Computed properties of Ba2Ti2O5 (Pmmm)

The starting structure is a calculated one from the Open Quantum Materials Database.

How was it computed?
VASP relaxed the cell in r2SCAN, with PBE PAW potentials (O, Ti_sv, Ba_sv_GW), a 520 eV cutoff, Gaussian smearing of 0.1 eV. A copy was also relaxed with PBEsol (VASP) and the machine-learned potential MACE-MPA-0.

Computing times, on virtual CPUs of a shared Intel Xeon server
Method | k-points | One run
r2SCAN (VASP) | 8×8×4 | not given
r2SCAN (GPAW) | 8×8×4 | 22 min on 8 CPUs
PBEsol (VASP) | 8×8×4 | not given
mBEEF (VASP) | 8×8×4 | not given
MACE-MPA-0 | n/a | under 1 s on 1 CPU
PBEsol+DMFT (w2dynamics) | 8×8×4 | not given
One run is the wall time to compute the 9-atom cell from scratch, at fixed geometry with those k-points, plus any analysis of its bands, orbitals and charges, which differs between methods. DMFT's k-points and times are for primitive cells, which can have fewer atoms, and one run covers its bands and all the iterations of its loop.

r2SCAN tends to overstate a metal's moments. r2SCAN often misses the gap of magnetic compounds like this one. The density of states is a broadened average over interpolated bands, and can be 20% or more from the value at the Fermi level itself. The spins were started parallel, and another order may lie lower.

Where are the atoms?
The crystal is orthorhombic (Pmmm). Its primitive cell in POSCAR format:
Ba2Ti2O5
1.0
4.0038 0 0
0 4.0145 0
0 0 8.0179
O Ti Ba
5 2 2
Direct
0.5 0 0
0 0.5 0
0 0.5 0.5
0.5 0.5 0.2562
0.5 0.5 0.7438
0.5 0.5 0
0.5 0.5 0.5
0 0 0.2431
0 0 0.7569

What does the calculation predict?
Property | r2SCAN | PBEsol | MACE-MPA-0
Formation energy (eV/atom) | −3.193 | −3.017 | −2.976
Spin moment per atom (μB) | 0.06 | 0.05 | n/a
Volume per atom (Å³) | 14.32 | 13.97 | 14.78
Bulk modulus (GPa) | n/a | n/a | 128
Density of states at E_F (states/eV per atom) | 0.31 | 0.37 | n/a

It has no band gap in r2SCAN, and the states at the Fermi level are mainly Ti d. The hybrid HSE06 in the program VASP has no result, as it failed a test of convergence. Dynamical mean-field theory (PBEsol+DMFT in w2dynamics; U = 4.6 eV and J = 0.57 eV on Ti d; a static U of 8 eV on O p) describes the paramagnet at 600 K. Such results depend on U and J, and some true Mott insulators stay metals. The paramagnet is a Fermi liquid. It has a mass enhancement of 1.9 and no large unscreened d moment. These are doubtful, since the loop parted the Ti sites' d counts by 0.3 electrons, which may be an artefact of its fixed density.

What is known of its stability?
At 0 K, MACE-MPA-0 finds it unstable, with imaginary vibration at the zone centre (down to 127i cm⁻¹).